Relaxed structures: Mg2La3Sn

Superlattices of Mg2La3Sn and Mg2La3Ga were built with (001) interfaces. Each has n planes of Sn and then n of Ga, and n was varied. Indices refer to the conventional cell of the ordered crystal (Cmmm). On the tetragonal axes of the simpler crystal in which Mg and Sn aren't told apart, (001) is of the type {001}. Each stands free: its atoms and lattice relaxed, so the two kinds of layer share one in-plane lattice. The two pure crystals are given unstrained, in the same structure.

Mg2La3Sn (Cmmm), relaxed in PBEsol (VASP):
{"group": "Cmmm", "cell": {"a": 5.229, "b": 15.701, "c": 4.313}, "sites": [["La", "2a", 0, 0, 0], ["La", "4i", 0, 0.3389, 0], ["Mg", "4j", 0, 0.1736, 0.5], ["Sn", "2c", 0, 0.5, 0.5]]}

Mg4La6GaSn (Cmmm), 1 + 1 superlattice, relaxed in r2SCAN (VASP):
{"group": "Cmmm", "cell": {"a": 5.52, "b": 16.735, "c": 7.908}, "sites": [["Ga", "2c", 0, 0.5, 0.5], ["La", "4k", 0, 0, 0.2592], ["La", "8n", 0, 0.3418, 0.2576], ["Mg", "4i", 0, 0.1788, 0], ["Mg", "4j", 0, 0.1751, 0.5], ["Sn", "2b", 0, 0.5, 0]]}

Mg4La6GaSn (Cmmm), 2 + 2 superlattice, relaxed in PBEsol (VASP):
{"group": "Cmmm", "cell": {"a": 5.439, "b": 16.409, "c": 15.559}, "sites": [["Ga", "4l", 0, 0.5, 0.3816], ["La", "2a", 0, 0, 0], ["La", "2d", 0, 0, 0.5], ["La", "4i", 0, 0.3382, 0], ["La", "4j", 0, 0.3441, 0.5], ["La", "4k", 0, 0, 0.2591], ["La", "8n", 0, 0.3411, 0.2564], ["Mg", "8n", 0, 0.1743, 0.1293], ["Mg", "8n", 0, 0.175, 0.3791], ["Sn", "4l", 0, 0.5, 0.1293]]}

Mg4La6GaSn (Cmmm), 2 + 2 superlattice, relaxed in r2SCAN (VASP):
{"group": "Cmmm", "cell": {"a": 5.514, "b": 16.725, "c": 15.853}, "sites": [["Ga", "4l", 0, 0.5, 0.3833], ["La", "2a", 0, 0, 0], ["La", "2d", 0, 0, 0.5], ["La", "4i", 0, 0.3395, 0], ["La", "4j", 0, 0.3437, 0.5], ["La", "4k", 0, 0, 0.2596], ["La", "8n", 0, 0.3419, 0.2571], ["Mg", "8n", 0, 0.1765, 0.379], ["Mg", "8n", 0, 0.1775, 0.1296], ["Sn", "4l", 0, 0.5, 0.13]]}

Mg2La3Ga (Cmmm), relaxed in PBEsol (VASP):
{"group": "Cmmm", "cell": {"a": 5.43, "b": 16.398, "c": 3.801}, "sites": [["Ga", "2c", 0, 0.5, 0.5], ["La", "2a", 0, 0, 0], ["La", "4i", 0, 0.3457, 0], ["Mg", "4j", 0, 0.1765, 0.5]]}
